Relaxed structures: In7P2As2Sb3

In In7P2As2Sb3, every In atom was replaced by Al or Ga. Each began in the structure of In7P2As2Sb3, and the atoms and the lattice relaxed within its symmetry.

In7P2As2Sb3 (R3m), relaxed in PBEsol (VASP):
{"group": "R3m", "cell": {"a": 4.395, "c": 75.495}, "sites": [["As", "3a", 0, 0, 0.1444], ["As", "3a", 0, 0, 0.4318], ["In", "3a", 0, 0, 0.1095], ["In", "3a", 0, 0, 0.2505], ["In", "3a", 0, 0, 0.3971], ["In", "3a", 0, 0, 0.5321], ["In", "3a", 0, 0, 0.6788], ["In", "3a", 0, 0, 0.8221], ["In", "3a", 0, 0, 0.9602], ["P", "3a", 0, 0, 0.2842], ["P", "3a", 0, 0, 0.856], ["Sb", "3a", 0, 0, 0.5695], ["Sb", "3a", 0, 0, 0.7159], ["Sb", "3a", 0, 0, 0.9978]]}

Al7P2As2Sb3 (R3m), relaxed in r2SCAN (VASP):
{"group": "R3m", "cell": {"a": 4.122, "c": 70.969}, "sites": [["Al", "3a", 0, 0, 0.1097], ["Al", "3a", 0, 0, 0.2505], ["Al", "3a", 0, 0, 0.3975], ["Al", "3a", 0, 0, 0.5318], ["Al", "3a", 0, 0, 0.6789], ["Al", "3a", 0, 0, 0.822], ["Al", "3a", 0, 0, 0.9602], ["As", "3a", 0, 0, 0.1444], ["As", "3a", 0, 0, 0.4321], ["P", "3a", 0, 0, 0.2839], ["P", "3a", 0, 0, 0.8555], ["Sb", "3a", 0, 0, 0.5693], ["Sb", "3a", 0, 0, 0.7163], ["Sb", "3a", 0, 0, 0.9978]]}

Al7P2As2Sb3 (R3m), relaxed in PBEsol (VASP):
{"group": "R3m", "cell": {"a": 4.118, "c": 70.888}, "sites": [["Al", "3a", 0, 0, 0.0399], ["Al", "3a", 0, 0, 0.1779], ["Al", "3a", 0, 0, 0.3211], ["Al", "3a", 0, 0, 0.4682], ["Al", "3a", 0, 0, 0.6025], ["Al", "3a", 0, 0, 0.7494], ["Al", "3a", 0, 0, 0.8903], ["As", "3a", 0, 0, 0.5678], ["As", "3a", 0, 0, 0.8555], ["P", "3a", 0, 0, 0.1444], ["P", "3a", 0, 0, 0.716], ["Sb", "3a", 0, 0, 0.0024], ["Sb", "3a", 0, 0, 0.2838], ["Sb", "3a", 0, 0, 0.4307]]}

Ga7P2As2Sb3 (R3m), relaxed in PBEsol (VASP):
{"group": "R3m", "cell": {"a": 4.099, "c": 70.355}, "sites": [["As", "3a", 0, 0, 0.5682], ["As", "3a", 0, 0, 0.8555], ["Ga", "3a", 0, 0, 0.0399], ["Ga", "3a", 0, 0, 0.1778], ["Ga", "3a", 0, 0, 0.3211], ["Ga", "3a", 0, 0, 0.468], ["Ga", "3a", 0, 0, 0.6028], ["Ga", "3a", 0, 0, 0.7495], ["Ga", "3a", 0, 0, 0.8904], ["P", "3a", 0, 0, 0.1443], ["P", "3a", 0, 0, 0.7161], ["Sb", "3a", 0, 0, 0.0021], ["Sb", "3a", 0, 0, 0.2839], ["Sb", "3a", 0, 0, 0.4304]]}

Ga7P2As2Sb3 (R3m), held on the lattice of In7P2As2Sb3, relaxed in r2SCAN (VASP):
{"group": "R3m", "cell": {"a": 4.415, "c": 75.872}, "sites": [["As", "3a", 0, 0, 0.5684], ["As", "3a", 0, 0, 0.8559], ["Ga", "3a", 0, 0, 0.0398], ["Ga", "3a", 0, 0, 0.1779], ["Ga", "3a", 0, 0, 0.3211], ["Ga", "3a", 0, 0, 0.468], ["Ga", "3a", 0, 0, 0.6027], ["Ga", "3a", 0, 0, 0.7497], ["Ga", "3a", 0, 0, 0.8903], ["P", "3a", 0, 0, 0.145], ["P", "3a", 0, 0, 0.7167], ["Sb", "3a", 0, 0, 0.0013], ["Sb", "3a", 0, 0, 0.2833], ["Sb", "3a", 0, 0, 0.4299]]}

Ga7P2As2Sb3 (R3m), held on the lattice of In7P2As2Sb3, relaxed in PBEsol (VASP):
{"group": "R3m", "cell": {"a": 4.395, "c": 75.495}, "sites": [["As", "3a", 0, 0, 0.5684], ["As", "3a", 0, 0, 0.8558], ["Ga", "3a", 0, 0, 0.0399], ["Ga", "3a", 0, 0, 0.1778], ["Ga", "3a", 0, 0, 0.3212], ["Ga", "3a", 0, 0, 0.4679], ["Ga", "3a", 0, 0, 0.6028], ["Ga", "3a", 0, 0, 0.7497], ["Ga", "3a", 0, 0, 0.8903], ["P", "3a", 0, 0, 0.1448], ["P", "3a", 0, 0, 0.7167], ["Sb", "3a", 0, 0, 0.0015], ["Sb", "3a", 0, 0, 0.2834], ["Sb", "3a", 0, 0, 0.4299]]}
